Relaxed structures: YCuMnGe2

In YCuMnGe2, every Y atom was replaced by Sc, La, Nd or Gd. Each began in the structure of YCuMnGe2, and the atoms and the lattice relaxed within its symmetry.

YCuMnGe2 (I-4m2), spin-polarized, relaxed in PBEsol (our DFT code):
{"group": "I-4m2", "cell": {"a": 3.992, "c": 10.435}, "sites": [["Cu", "2d", 0, 0.5, 0.75], ["Ge", "4e", 0, 0, 0.3808], ["Mn", "2c", 0, 0.5, 0.25], ["Y", "2a", 0, 0, 0]]}

YCuMnGe2 (I-4m2), spin-polarized, relaxed in N12 (VASP):
{"group": "I-4m2", "cell": {"a": 3.953, "c": 10.423}, "sites": [["Cu", "2d", 0, 0.5, 0.75], ["Ge", "4e", 0, 0, 0.3814], ["Mn", "2c", 0, 0.5, 0.25], ["Y", "2a", 0, 0, 0]]}

ScCuMnGe2 (I-4m2), spin-polarized, relaxed in LDA (GPAW):
{"group": "I-4m2", "cell": {"a": 3.779, "c": 10.463}, "sites": [["Cu", "2d", 0, 0.5, 0.75], ["Ge", "4e", 0, 0, 0.3853], ["Mn", "2c", 0, 0.5, 0.25], ["Sc", "2a", 0, 0, 0]]}

ScCuMnGe2 (I-4m2), spin-polarized, relaxed in r2SCAN (our DFT code):
{"group": "I-4m2", "cell": {"a": 3.901, "c": 10.704}, "sites": [["Cu", "2d", 0, 0.5, 0.75], ["Ge", "4e", 0, 0, 0.3876], ["Mn", "2c", 0, 0.5, 0.25], ["Sc", "2a", 0, 0, 0]]}

ScCuMnGe2 (I-4m2), spin-polarized, relaxed in HSE06 (our DFT code) (doubtful):
{"group": "I-4m2", "cell": {"a": 3.927, "c": 10.9}, "sites": [["Cu", "2d", 0, 0.5, 0.75], ["Ge", "4e", 0, 0, 0.39], ["Mn", "2c", 0, 0.5, 0.25], ["Sc", "2a", 0, 0, 0]]}

LaCuMnGe2 (I-4m2), spin-polarized, relaxed in PBEsol (our DFT code):
{"group": "I-4m2", "cell": {"a": 4.166, "c": 10.384}, "sites": [["Cu", "2d", 0, 0.5, 0.75], ["Ge", "4e", 0, 0, 0.3752], ["La", "2a", 0, 0, 0], ["Mn", "2c", 0, 0.5, 0.25]]}

LaCuMnGe2 (I-4m2), spin-polarized, relaxed in r2SCAN (our DFT code):
{"group": "I-4m2", "cell": {"a": 4.233, "c": 10.58}, "sites": [["Cu", "2d", 0, 0.5, 0.75], ["Ge", "4e", 0, 0, 0.3779], ["La", "2a", 0, 0, 0], ["Mn", "2c", 0, 0.5, 0.25]]}

LaCuMnGe2 (I-4m2), spin-polarized, relaxed in HSE06 (our DFT code) (doubtful):
{"group": "I-4m2", "cell": {"a": 4.258, "c": 10.688}, "sites": [["Cu", "2d", 0, 0.5, 0.75], ["Ge", "4e", 0, 0, 0.3812], ["La", "2a", 0, 0, 0], ["Mn", "2c", 0, 0.5, 0.25]]}

GdCuMnGe2 (I-4m2), spin-polarized, relaxed in N12 (VASP):
{"group": "I-4m2", "cell": {"a": 3.995, "c": 10.441}, "sites": [["Cu", "2d", 0, 0.5, 0.75], ["Gd", "2a", 0, 0, 0], ["Ge", "4e", 0, 0, 0.3803], ["Mn", "2c", 0, 0.5, 0.25]]}

GdCuMnGe2 (I-4m2), spin-polarized, relaxed in r2SCAN (our DFT code):
{"group": "I-4m2", "cell": {"a": 4.073, "c": 10.626}, "sites": [["Cu", "2d", 0, 0.5, 0.75], ["Gd", "2a", 0, 0, 0], ["Ge", "4e", 0, 0, 0.382], ["Mn", "2c", 0, 0.5, 0.25]]}

GdCuMnGe2 (I-4m2), spin-polarized, relaxed in HSE06 (our DFT code):
{"group": "I-4m2", "cell": {"a": 4.113, "c": 10.739}, "sites": [["Cu", "2d", 0, 0.5, 0.75], ["Gd", "2a", 0, 0, 0], ["Ge", "4e", 0, 0, 0.3842], ["Mn", "2c", 0, 0.5, 0.25]]}

ScCuMnGe2 (I-4m2), held on the lattice of YCuMnGe2, spin-polarized, relaxed in PBEsol (our DFT code):
{"group": "I-4m2", "cell": {"a": 3.992, "c": 10.435}, "sites": [["Cu", "2d", 0, 0.5, 0.75], ["Ge", "4e", 0, 0, 0.3828], ["Mn", "2c", 0, 0.5, 0.25], ["Sc", "2a", 0, 0, 0]]}

ScCuMnGe2 (I-4m2), held on the lattice of YCuMnGe2, spin-polarized, relaxed in r2SCAN (our DFT code):
{"group": "I-4m2", "cell": {"a": 4.053, "c": 10.616}, "sites": [["Cu", "2d", 0, 0.5, 0.75], ["Ge", "4e", 0, 0, 0.3852], ["Mn", "2c", 0, 0.5, 0.25], ["Sc", "2a", 0, 0, 0]]}

ScCuMnGe2 (I-4m2), held on the lattice of YCuMnGe2, spin-polarized, relaxed in HSE06 (our DFT code) (doubtful):
{"group": "I-4m2", "cell": {"a": 4.082, "c": 10.772}, "sites": [["Cu", "2d", 0, 0.5, 0.75], ["Ge", "4e", 0, 0, 0.3876], ["Mn", "2c", 0, 0.5, 0.25], ["Sc", "2a", 0, 0, 0]]}
